Relaxed structures: RbMgRhCl6

In RbMgRhCl6, every Rb atom was replaced by K or Cs. Each began in the structure of RbMgRhCl6, and the atoms and the lattice relaxed within its symmetry.

RbMgRhCl6 (P312), relaxed in r2SCAN (our DFT code):
{"group": "P312", "cell": {"a": 6.281, "c": 7.451}, "sites": [["Cl", "6l", 0.3709, 0.0173, 0.3175], ["Mg", "1d", "1/3", "2/3", 0.5], ["Rb", "1a", 0, 0, 0], ["Rh", "1f", "2/3", "1/3", 0.5]]}

RbMgRhCl6 (P312), relaxed in BEEF-vdW (VASP):
{"group": "P312", "cell": {"a": 6.407, "c": 7.395}, "sites": [["Cl", "6l", 0.3758, 0.0166, 0.3137], ["Mg", "1d", "1/3", "2/3", 0.5], ["Rb", "1a", 0, 0, 0], ["Rh", "1f", "2/3", "1/3", 0.5]]}

RbMgRhCl6 (P312), relaxed in r2SCAN+D3(BJ) (our DFT code):
{"group": "P312", "cell": {"a": 6.244, "c": 7.35}, "sites": [["Cl", "6l", 0.3701, 0.0167, 0.3148], ["Mg", "1d", "1/3", "2/3", 0.5], ["Rb", "1a", 0, 0, 0], ["Rh", "1f", "2/3", "1/3", 0.5]]}

KMgRhCl6 (P312), relaxed in PBEsol (our DFT code):
{"group": "P312", "cell": {"a": 6.235, "c": 6.996}, "sites": [["Cl", "6l", 0.3722, 0.0192, 0.3071], ["K", "1a", 0, 0, 0], ["Mg", "1d", "1/3", "2/3", 0.5], ["Rh", "1f", "2/3", "1/3", 0.5]]}

KMgRhCl6 (P312), relaxed in BEEF-vdW (VASP):
{"group": "P312", "cell": {"a": 6.408, "c": 6.935}, "sites": [["Cl", "6l", 0.3761, 0.0164, 0.3014], ["K", "1a", 0, 0, 0], ["Mg", "1d", "1/3", "2/3", 0.5], ["Rh", "1f", "2/3", "1/3", 0.5]]}

CsMgRhCl6 (P312), relaxed in PBEsol (our DFT code):
{"group": "P312", "cell": {"a": 6.248, "c": 7.787}, "sites": [["Cl", "6l", 0.3722, 0.0196, 0.327], ["Cs", "1a", 0, 0, 0], ["Mg", "1d", "1/3", "2/3", 0.5], ["Rh", "1f", "2/3", "1/3", 0.5]]}

CsMgRhCl6 (P312), relaxed in BEEF-vdW (VASP):
{"group": "P312", "cell": {"a": 6.402, "c": 7.928}, "sites": [["Cl", "6l", 0.3749, 0.0167, 0.3263], ["Cs", "1a", 0, 0, 0], ["Mg", "1d", "1/3", "2/3", 0.5], ["Rh", "1f", "2/3", "1/3", 0.5]]}

CsMgRhCl6 (P312), relaxed in r2SCAN+D3(BJ) (our DFT code):
{"group": "P312", "cell": {"a": 6.242, "c": 7.869}, "sites": [["Cl", "6l", 0.3692, 0.0168, 0.3271], ["Cs", "1a", 0, 0, 0], ["Mg", "1d", "1/3", "2/3", 0.5], ["Rh", "1f", "2/3", "1/3", 0.5]]}

KMgRhCl6 (P312), held on the lattice of RbMgRhCl6, relaxed in r2SCAN (our DFT code):
{"group": "P312", "cell": {"a": 6.281, "c": 7.45}, "sites": [["Cl", "6l", 0.3691, 0.0177, 0.3168], ["K", "1a", 0, 0, 0], ["Mg", "1d", "1/3", "2/3", 0.5], ["Rh", "1f", "2/3", "1/3", 0.5]]}

KMgRhCl6 (P312), held on the lattice of RbMgRhCl6, relaxed in PBEsol (our DFT code):
{"group": "P312", "cell": {"a": 6.24, "c": 7.371}, "sites": [["Cl", "6l", 0.3707, 0.0197, 0.3164], ["K", "1a", 0, 0, 0], ["Mg", "1d", "1/3", "2/3", 0.5], ["Rh", "1f", "2/3", "1/3", 0.5]]}

KMgRhCl6 (P312), held on the lattice of RbMgRhCl6, relaxed in BEEF-vdW (VASP):
{"group": "P312", "cell": {"a": 6.407, "c": 7.396}, "sites": [["Cl", "6l", 0.3734, 0.017, 0.3129], ["K", "1a", 0, 0, 0], ["Mg", "1d", "1/3", "2/3", 0.5], ["Rh", "1f", "2/3", "1/3", 0.5]]}
